Monoclinic In4Ga4S3Se5 from first principles

The starting structure is that of InSe (P6_3/mmc), with 3/8 of the Se replaced by S and 1/2 of the In replaced by Ga in one ordered arrangement.

We optimised the atoms and lattice with plane-wave PBE+D3(BJ) in VASP, keeping the symmetry. We then ran the hybrid HSE06@PBE (GPAW) on the result. For comparison we relaxed it with the machine-learned potential PET-OMAD-S+D3(BJ).

Computing times, on virtual CPUs of a shared server
Method | k-points | One run
PBE+D3(BJ) (VASP) | 4×7×2 | not given
r2SCAN+rVV10 (VASP) | 4×7×2 | not given
HSE06@PBE (GPAW) | 2×4×1 | 1.7 min on 4 CPUs
PET-OMAD-S+D3(BJ) | n/a | under 1 s on 1 CPU
One run is the wall time to compute the 16-atom cell from scratch, at fixed geometry with those k-points, plus any analysis of its bands, orbitals and charges, which differs between methods.

The formation energy's elemental references include the S8 molecule.

The crystal is monoclinic (Pm). Its primitive cell in POSCAR format:
In4Ga4S3Se5
1.0
-6.649 0 -0.0185
0 -3.8331 0
0.0453 0 16.2324
S Ga Se In
3 4 5 4
Direct
0.1543 0.5 0.0897
0.6822 0 0.3995
0.6864 0 0.0969
0.1524 0.5 0.6749
0.1564 0.5 0.8274
0.8434 0.5 0.1589
0.6634 0 0.8379
0.1695 0.5 0.4155
0.3228 0 0.9004
0.3124 0 0.6036
0.8332 0.5 0.9068
0.8384 0.5 0.5937
0.3348 0 0.1618
0.3425 0 0.3325
0.6657 0 0.6783
0.8423 0.5 0.3221

At 0 K, PET-OMAD-S+D3(BJ) finds no imaginary vibration in a supercell of 64 atoms.

Property | Method and value
Band gap (eV) | PBE+D3(BJ) gives 0.63, HSE06@PBE gives 1.32
Formation energy (eV/atom) | PBE+D3(BJ) gives −0.544, PET-OMAD-S+D3(BJ) gives −0.519
Volume per atom (Å³) | PBE+D3(BJ) gives 25.86, PET-OMAD-S+D3(BJ) gives 24.21
Bulk modulus (GPa) | PET-OMAD-S+D3(BJ) gives 37

In PBE+D3(BJ) the gap is direct; the valence edge is mainly Se p and S p.